Relaxed structures: SrCa3Pd4

One point defect at a time was put into SrCa3Pd4: Sr vacancy; Ca interstitial. The perfect cell has 32 atoms. Its lattice was held, and the atoms relaxed.

A neutral Sr vacancy in SrCa3Pd4 (P4/mmm), 32-atom cell, relaxed in r2SCAN:
{"group": "I4/mmm", "cell": {"a": 10.064, "c": 14.209}, "sites": [["Ca", "4d", 0, 0.5, 0.25], ["Ca", "4e", 0, 0, 0.2328], ["Ca", "8f", 0.25, 0.25, 0.25], ["Ca", "8h", 0.2263, 0.2263, 0], ["Pd", "16n", 0, 0.2472, 0.3669], ["Pd", "16n", 0, 0.2578, 0.1367], ["Sr", "2b", 0, 0, 0.5], ["Sr", "4c", 0, 0.5, 0]]}

A neutral Sr vacancy in SrCa3Pd4 (P4/mmm), 32-atom cell, relaxed in PBEsol:
{"group": "I4/mmm", "cell": {"a": 9.95, "c": 14.054}, "sites": [["Ca", "4d", 0, 0.5, 0.25], ["Ca", "4e", 0, 0, 0.2345], ["Ca", "8f", 0.25, 0.25, 0.25], ["Ca", "8h", 0.2293, 0.2293, 0], ["Pd", "16n", 0, 0.2474, 0.3678], ["Pd", "16n", 0, 0.2569, 0.1356], ["Sr", "2b", 0, 0, 0.5], ["Sr", "4c", 0, 0.5, 0]]}

A neutral Ca interstitial in SrCa3Pd4 (P4/mmm), 32-atom cell, relaxed in r2SCAN:
33
Lattice="0 10.0638 0 -10.0638 0 0 5.0319 5.0319 7.1046" pbc="T T T"
Sr -5.11 0.078 0
Ca -2.516 2.516 0
Sr -9.986 4.954 0
Ca -7.548 7.548 0
Ca -2.516 7.548 0
Sr -0.195 9.869 0.045
Ca -6.88 3.184 0.981
Pd 0.354 2.396 1.776
Pd -0.001 7.432 1.799
Pd -2.632 10.063 1.799
Pd -7.667 10.418 1.776
Pd -2.478 4.85 1.928
Pd -5.214 7.586 1.928
Pd -4.571 2.527 2.141
Pd -7.536 5.493 2.141
Ca -2.517 7.547 3.226
Ca -5.032 5.032 3.552
Ca 0 5.032 3.552
Ca 2.26 7.804 3.552
Ca -5.032 10.064 3.552
Ca 0 10.064 3.552
Ca -2.26 12.323 3.552
Ca 2.517 12.581 3.878
Pd -2.527 4.57 4.964
Pd -5.493 7.536 4.964
Pd 2.478 5.214 5.177
Pd -4.85 12.542 5.177
Pd -0.354 7.667 5.329
Pd -2.396 9.709 5.328
Pd 2.632 10.065 5.306
Pd 0.001 12.696 5.306
Ca -3.184 6.879 6.123
Sr 0.195 10.258 7.06
